Relaxed structures: TaInSe2

One point defect at a time was put into TaInSe2: Ta-on-Se antisite; In vacancy. The perfect cell has 36 atoms. Its lattice was held, and the atoms relaxed.

TaInSe2 (P3m1), relaxed in PBEsol (Quantum ESPRESSO):
{"group": "P3m1", "cell": {"a": 3.389, "c": 9.23}, "sites": [["In", "1c", "2/3", "1/3", 0], ["Se", "1c", "2/3", "1/3", 0.3193], ["Se", "1c", "2/3", "1/3", 0.6806], ["Ta", "1a", 0, 0, 0.5]]}

A neutral Ta-on-Se antisite in TaInSe2 (P3m1), 36-atom cell, relaxed in PBEsol (Quantum ESPRESSO):
{"group": "R3m", "cell": {"a": 10.167, "c": 27.689}, "sites": [["In", "3a", 0, 0, 0.2195], ["In", "3a", 0, 0, 0.5629], ["In", "3a", 0, 0, 0.8885], ["In", "18c", 0.0002, 0.3368, 0.556], ["Se", "3a", 0, 0, 0.1158], ["Se", "3a", 0, 0, 0.3226], ["Se", "3a", 0, 0, 0.6626], ["Se", "3a", 0, 0, 0.7812], ["Se", "3a", 0, 0, 0.9965], ["Se", "18c", 0.0012, 0.3266, 0.4493], ["Se", "18c", 0.0022, 0.3334, 0.6616], ["Ta", "3a", 0, 0, 0.4558], ["Ta", "9b", 0.2124, 0.1062, 0.3863], ["Ta", "9b", 0.22, 0.44, 0.3884], ["Ta", "9b", 0.2215, 0.443, 0.7229]]}

A neutral In vacancy in TaInSe2 (P3m1), 36-atom cell, relaxed in PBEsol (Quantum ESPRESSO):
{"group": "R3m", "cell": {"a": 10.167, "c": 27.689}, "sites": [["In", "3a", 0, 0, 0.5566], ["In", "3a", 0, 0, 0.8877], ["In", "18c", 0.0072, 0.3402, 0.5556], ["Se", "3a", 0, 0, 0.1174], ["Se", "3a", 0, 0, 0.3269], ["Se", "3a", 0, 0, 0.4498], ["Se", "3a", 0, 0, 0.6626], ["Se", "3a", 0, 0, 0.7816], ["Se", "3a", 0, 0, 0.9949], ["Se", "18c", 0.0003, 0.3343, 0.6622], ["Se", "18c", 0.0005, 0.3344, 0.7823], ["Ta", "9b", 0.2191, 0.1095, 0.3887], ["Ta", "9b", 0.22, 0.11, 0.0558], ["Ta", "9b", 0.2208, 0.4416, 0.3888]]}
